Orthorhombic Pb2SnHf3O9 from first principles

Pb2SnHf3O9 was modelled from Pb2SnTi3O9 (Cmmm; itself made from PbTiO3 by substitution) by replacing Ti by Hf.

Method
The geometry is from r2SCAN (VASP, 520 eV cutoff) under symmetry constraints. Single-point runs followed with G0W0@r2SCAN (VASP).

Computing times, on virtual CPUs of a shared Intel Xeon server
Method | k-points | One run
r2SCAN (VASP) | 6×6×8 | 3.4 min on 16 CPUs
LAK (VASP) | 6×6×8 | 11 min on 4 CPUs
mTASK (VASP) | 6×6×8 | 24 min on 8 CPUs
HSE06 (VASP) | 3×3×4 | 39 min on 16 CPUs
G0W0@r2SCAN (VASP) | 3×3×4 | 59 min on 16 CPUs
evGW@r2SCAN (VASP) | 2×2×3 | 26 min on 16 CPUs
One run is the wall time to compute the 15-atom cell from scratch, at fixed geometry with those k-points, plus any analysis of its bands, orbitals and charges, which differs between methods.

A machine-learned potential finds that this structure, once disturbed, distorts and gains at least 57 meV per atom. The G0W0@r2SCAN k-mesh misses a band edge, which was reached by a step of 0.15 eV along the r2SCAN bands. Spin-orbit coupling is left out of the properties listed below, though the crystal holds Pb. Optical values are for the mean permittivity over polarisations, from direct transitions, broadened by 0.1 eV or more, and lack excitons, local fields and phonons. They have a k-mesh of their own (8×8×12), which can leave them a few per cent off. For G0W0@r2SCAN they come from the transitions of r2SCAN, all moved by the difference between the direct gaps, which can jump by a few tenths of an eV where that gap changes its k-point or its bands. The onset of absorption is not the band gap. In tests on known crystals, it was typically 23% too low in PBEsol and 8% too low in r2SCAN.

Structure
data_Pb2SnHf3O9
_symmetry_space_group_name_H-M 'Cmmm'
_symmetry_Int_Tables_number 65
_cell_length_a 5.821
_cell_length_b 17.458
_cell_length_c 4.113
_cell_angle_alpha 90
_cell_angle_beta 90
_cell_angle_gamma 90
loop_
_atom_site_label
_atom_site_fract_x
_atom_site_fract_y
_atom_site_fract_z
O1 0.25 0.25 0.5
O2 0.248 0.0835 0.5
O3 0 0.3384 0
O4 0 0 0
Hf1 0 0.3328 0.5
Hf2 0 0 0.5
Sn1 0 0.5 0
Pb1 0 0.162 0

Stability
At 0 K, the machine-learned potential MACE-MPA-0 finds it unstable, with imaginary vibration at the zone centre (down to 136i cm⁻¹).

Properties
Property | Method and value
Band gap (eV) | r2SCAN gives 2.58, G0W0@r2SCAN gives 2.83
Formation energy (eV/atom) | r2SCAN gives −2.763
Volume per atom (Å³) | r2SCAN gives 13.93
Onset of strong absorption (10 per μm), in eV | r2SCAN gives 3.52, G0W0@r2SCAN gives 3.78

In r2SCAN the gap is nearly direct; the valence edge is mainly O p; the conduction edge is mainly Pb p and Sn p. evGW@r2SCAN tends to overestimate gaps. The self-consistent evGW@r2SCAN in the program VASP gives a band gap of 2.81 eV.